Relaxed structures: BaFeO3

In BaFeO3, one Fe atom in 6 (site 2 of 2) was replaced by Li or Pb. All runs used one cell of 30 atoms, in which the atoms and the lattice relaxed.

Li substituting for Fe (site 2 of 2) in BaFeO3 (P63/mmc), 1 in 6, spin-polarized, relaxed in r2SCAN:
30
Lattice="5.632 0 0 -2.816 4.8774 0 0 0 13.7958" pbc="T T T"
O 1.475 0.852 1.221
O 4.157 0.852 1.221
O 2.816 3.174 1.221
Ba 0 3.252 1.168
Fe 2.816 1.626 2.146
Ba 0 0 3.444
O 2.816 0.219 3.489
O 1.598 2.329 3.489
O 4.034 2.329 3.489
Fe 2.816 1.626 4.757
Ba 0 3.252 5.64
O 1.448 0.836 5.705
O 4.184 0.836 5.705
O 2.816 3.205 5.705
Fe 0 0 6.98
O 0 1.485 7.86
O -1.53 4.135 7.86
O 1.53 4.135 7.86
Ba 2.816 1.626 8.236
Li 0 3.252 9.026
Ba 0 0 10.381
O -1.272 2.517 10.477
O 1.272 2.517 10.477
O 0 4.72 10.477
Fe 0 3.252 11.475
Ba 2.816 1.626 12.563
O 0 1.648 12.701
O -1.389 4.053 12.701
O 1.389 4.053 12.701
Fe 0 0 13.663

Li substituting for Fe (site 2 of 2) in BaFeO3 (P63/mmc), 1 in 6, spin-polarized, relaxed in PBEsol:
30
Lattice="5.5702 0 0 -2.7851 4.8239 0 0 0 13.6508" pbc="T T T"
O 1.432 0.827 1.179
O 4.138 0.827 1.179
Ba 0 3.216 1.178
O 2.785 3.17 1.179
Fe 2.785 1.608 2.122
Ba 0 0 3.41
O 2.785 0.202 3.439
O 1.567 2.311 3.439
O 4.003 2.311 3.439
Fe 2.785 1.608 4.705
Ba 0 3.216 5.591
O 1.418 0.819 5.65
O 4.152 0.819 5.65
O 2.785 3.186 5.65
Fe 0 0 6.896
O 0 1.486 7.795
O -1.498 4.081 7.795
O 1.498 4.081 7.795
Ba 2.785 1.608 8.122
Li 0 3.216 8.887
Ba 0 0 10.257
O -1.278 2.478 10.376
O 1.278 2.478 10.376
O 0 4.691 10.376
Fe 0 3.216 11.346
Ba 2.785 1.608 12.449
O 0 1.613 12.585
O -1.388 4.018 12.585
O 1.388 4.018 12.585
Fe 0 0 13.552

Li substituting for Fe (site 2 of 2) in BaFeO3 (P63/mmc), 1 in 6, spin-polarized, relaxed in r2SCAN+rVV10:
30
Lattice="5.6053 0 0 -2.8026 4.8543 0 0 0 13.7236" pbc="T T T"
O 1.462 0.844 1.208
O 4.143 0.844 1.208
Ba 0 3.236 1.168
O 2.803 3.166 1.208
Fe 2.803 1.618 2.133
Ba 0 0 3.426
O 2.803 0.21 3.47
O 1.583 2.322 3.47
O 4.022 2.322 3.47
Fe 2.803 1.618 4.737
Ba 0 3.236 5.615
O 1.439 0.831 5.679
O 4.167 0.831 5.679
O 2.803 3.193 5.679
Fe 0 0 6.945
O 0 1.485 7.825
O -1.516 4.112 7.825
O 1.516 4.112 7.825
Ba 2.803 1.618 8.209
Li 0 3.236 8.969
Ba 0 0 10.323
O -1.272 2.502 10.414
O 1.272 2.502 10.414
O 0 4.705 10.414
Fe 0 3.236 11.414
Ba 2.803 1.618 12.494
O 0 1.642 12.633
O -1.38 4.033 12.633
O 1.38 4.033 12.633
Fe 0 0 13.599

Li substituting for Fe (site 2 of 2) in BaFeO3 (P63/mmc), 1 in 6, spin-polarized, relaxed in HSE06:
30
Lattice="5.6277 0 0 -2.8138 4.8737 0 0 0 13.8431" pbc="T T T"
Ba 0 3.249 1.143
O 1.489 0.859 1.251
O 4.139 0.859 1.251
O 2.814 3.155 1.251
Fe 2.814 1.625 2.158
Ba 0 0 3.462
O 2.814 0.228 3.507
O 1.604 2.323 3.507
O 4.024 2.323 3.507
Fe 2.814 1.625 4.77
O 1.455 0.84 5.719
O 4.173 0.84 5.719
Ba 0 3.249 5.657
O 2.814 3.194 5.719
Fe 0 0 6.994
O 0 1.472 7.878
O -1.539 4.138 7.878
O 1.539 4.138 7.878
Ba 2.814 1.625 8.219
Li 0 3.249 9.086
Ba 0 0 10.418
O -1.259 2.522 10.522
O 1.259 2.522 10.522
O 0 4.703 10.522
Fe 0 3.249 11.523
Ba 2.814 1.625 12.602
O 0 1.655 12.743
O -1.381 4.046 12.743
O 1.381 4.046 12.743
Fe 0 0 13.679

Li substituting for Fe (site 2 of 2) in BaFeO3 (P63/mmc), 1 in 6, spin-polarized, relaxed in HSEsol:
30
Lattice="5.5628 0 0 -2.7814 4.8176 0 0 0 13.6531" pbc="T T T"
Ba 0 3.212 1.137
O 1.464 0.845 1.223
O 4.099 0.845 1.223
O 2.781 3.127 1.223
Fe 2.781 1.606 2.126
Ba 0 0 3.412
O 2.781 0.219 3.455
O 1.58 2.299 3.455
O 3.982 2.299 3.455
Fe 2.781 1.606 4.712
O 1.434 0.828 5.644
O 4.129 0.828 5.644
Ba 0 3.212 5.585
O 2.781 3.162 5.644
Fe 0 0 6.899
O 0 1.462 7.773
O -1.515 4.086 7.773
O 1.515 4.086 7.773
Ba 2.781 1.606 8.157
Li 0 3.212 8.943
Ba 0 0 10.274
O -1.251 2.489 10.369
O 1.251 2.489 10.369
O 0 4.657 10.369
Fe 0 3.212 11.365
Ba 2.781 1.606 12.424
O 0 1.64 12.562
O -1.361 3.997 12.562
O 1.361 3.997 12.562
Fe 0 0 13.509

Pb substituting for Fe (site 2 of 2) in BaFeO3 (P63/mmc), 1 in 6, spin-polarized, relaxed in r2SCAN:
30
Lattice="5.7074 0 0 -2.8537 4.9427 0 0 0 14.1215" pbc="T T T"
O 1.498 0.865 1.245
O 4.209 0.865 1.245
O 2.854 3.212 1.245
Ba 0 3.295 1.262
Fe 2.854 1.648 2.176
Ba 0 0 3.467
O 2.854 0.224 3.493
O 1.621 2.359 3.493
O 4.086 2.359 3.493
Fe 2.854 1.648 4.762
Ba 0 3.295 5.639
O 1.498 0.865 5.752
O 4.209 0.865 5.752
O 2.854 3.213 5.752
Fe 0 0 6.962
O 0 1.576 8.033
O -1.489 4.155 8.033
O 1.489 4.155 8.033
Ba 2.854 1.648 8.071
Pb 0 3.295 9.261
Ba 0 0 10.75
O -1.292 2.549 10.878
O 1.292 2.549 10.878
O 0 4.786 10.878
Fe 0 3.295 12.044
Ba 2.854 1.648 12.937
O 0 1.677 13.091
O -1.401 4.104 13.091
O 1.401 4.104 13.091
Fe 0 0 14.081

Pb substituting for Fe (site 2 of 2) in BaFeO3 (P63/mmc), 1 in 6, spin-polarized, relaxed in PBEsol:
30
Lattice="5.6185 0 0 -2.8093 4.8658 0 0 0 14.0234" pbc="T T T"
Fe 0 0 0.079
O 1.443 0.833 1.213
O 4.175 0.833 1.213
O 2.809 3.199 1.213
Ba 0 3.244 1.278
Fe 2.809 1.622 2.18
Ba 0 0 3.459
O 2.809 0.202 3.479
O 1.58 2.332 3.479
O 4.039 2.332 3.479
Fe 2.809 1.622 4.706
Ba 0 3.244 5.604
O 1.426 0.823 5.735
O 4.192 0.823 5.735
O 2.809 3.219 5.735
Fe 0 0 6.838
O 0 1.527 7.918
O -1.487 4.102 7.918
O 1.487 4.102 7.918
Ba 2.809 1.622 7.966
Pb 0 3.244 9.212
Ba 0 0 10.728
O -1.3 2.493 10.794
O 1.3 2.493 10.794
O 0 4.745 10.794
Fe 0 3.244 12.002
Ba 2.809 1.622 12.867
O 0 1.664 13.001
O -1.368 4.034 13.001
O 1.368 4.034 13.001

Pb substituting for Fe (site 2 of 2) in BaFeO3 (P63/mmc), 1 in 6, spin-polarized, relaxed in r2SCAN+rVV10:
30
Lattice="5.6795 0 0 -2.8397 4.9186 0 0 0 14.044" pbc="T T T"
O 1.483 0.856 1.226
O 4.197 0.856 1.226
O 2.84 3.207 1.226
Ba 0 3.279 1.266
Fe 2.84 1.64 2.163
Ba 0 0 3.45
O 2.84 0.216 3.469
O 1.607 2.351 3.469
O 4.073 2.351 3.469
Fe 2.84 1.64 4.74
Ba 0 3.279 5.618
O 1.485 0.857 5.727
O 4.194 0.857 5.727
O 2.84 3.204 5.727
Fe 0 0 6.913
O 0 1.566 7.992
O -1.483 4.135 7.992
O 1.483 4.135 7.992
Ba 2.84 1.64 8.064
Pb 0 3.279 9.213
Ba 0 0 10.68
O -1.296 2.531 10.807
O 1.296 2.531 10.807
O 0 4.776 10.807
Fe 0 3.279 11.987
Ba 2.84 1.64 12.862
O 0 1.676 13.011
O -1.388 4.081 13.011
O 1.388 4.081 13.011
Fe 0 0 14.03

Pb substituting for Fe (site 2 of 2) in BaFeO3 (P63/mmc), 1 in 6, spin-polarized, relaxed in HSE06:
30
Lattice="5.7094 0 0 -2.8547 4.9445 0 0 0 14.1287" pbc="T T T"
Ba 0 3.296 1.221
O 1.519 0.877 1.278
O 4.191 0.877 1.278
O 2.855 3.191 1.278
Fe 2.855 1.648 2.184
Ba 0 0 3.475
O 2.855 0.238 3.515
O 1.633 2.354 3.515
O 4.076 2.354 3.515
Fe 2.855 1.648 4.773
Ba 0 3.296 5.653
O 1.511 0.872 5.752
O 4.199 0.872 5.752
O 2.855 3.2 5.752
Fe 0 0 7
O 0 1.589 8.057
Ba 2.855 1.648 8.062
O -1.478 4.15 8.057
O 1.478 4.15 8.057
Pb 0 3.296 9.266
Ba 0 0 10.74
O -1.282 2.556 10.865
O 1.282 2.556 10.865
O 0 4.776 10.865
Fe 0 3.296 12.015
Ba 2.855 1.648 12.918
O 0 1.673 13.089
O -1.406 4.108 13.089
O 1.406 4.108 13.089
Fe 0 0 14.017
